Relaxed structures: Si

The crystal structure of Si was changed from Pm-3m to R-3m, P63/mmc, P21/m or β-tin. The composition was held, and the atoms and the lattice relaxed within each structure's symmetry.

Si (Pm-3m), started as Pm-3m, unstable to distortion according to a learned potential, relaxed in r2SCAN+rVV10 (VASP):
{"group": "Pm-3m", "cell": {"a": 2.523}, "sites": [["Si", "1a", 0, 0, 0]]}

Si (Pm-3m), started as Pm-3m, unstable to distortion according to a learned potential, relaxed in LDA (GPAW):
{"group": "Pm-3m", "cell": {"a": 2.505}, "sites": [["Si", "1a", 0, 0, 0]]}

Si (Pm-3m), started as R-3m, unstable to distortion according to a learned potential, relaxed in rev-vdW-DF2 (VASP):
{"group": "Pm-3m", "cell": {"a": 2.534}, "sites": [["Si", "1b", 0.5, 0.5, 0.5]]}

Si (P63/mmc), unstable to distortion according to a learned potential, relaxed in r2SCAN+rVV10 (VASP):
{"group": "P6_3/mmc", "cell": {"a": 2.617, "c": 4.596}, "sites": [["Si", "2c", "1/3", "2/3", 0.25]]}

Si (P63/mmc), unstable to distortion according to a learned potential, relaxed in LDA (GPAW):
{"group": "P6_3/mmc", "cell": {"a": 2.629, "c": 4.658}, "sites": [["Si", "2c", "1/3", "2/3", 0.25]]}

Si (Cmcm), unstable to distortion according to a learned potential, relaxed in r2SCAN+rVV10 (VASP):
{"group": "Cmcm", "cell": {"a": 3.496, "b": 3.636, "c": 4.987}, "sites": [["Si", "4c", 0, 0.0506, 0.75]]}

Si (Cmcm), unstable to distortion according to a learned potential, relaxed in LDA (GPAW):
{"group": "Cmcm", "cell": {"a": 3.48, "b": 3.597, "c": 4.931}, "sites": [["Si", "4c", 0, 0.0685, 0.75]]}

Si (I41/amd), relaxed in r2SCAN+rVV10 (VASP):
{"group": "I4_1/amd", "origin": 2, "cell": {"a": 4.774, "c": 2.665}, "sites": [["Si", "4a", 0, 0.25, 0.875]]}

Si (I41/amd), relaxed in rev-vdW-DF2 (VASP):
{"group": "I4_1/amd", "origin": 2, "cell": {"a": 4.798, "c": 2.683}, "sites": [["Si", "4a", 0, 0.25, 0.875]]}
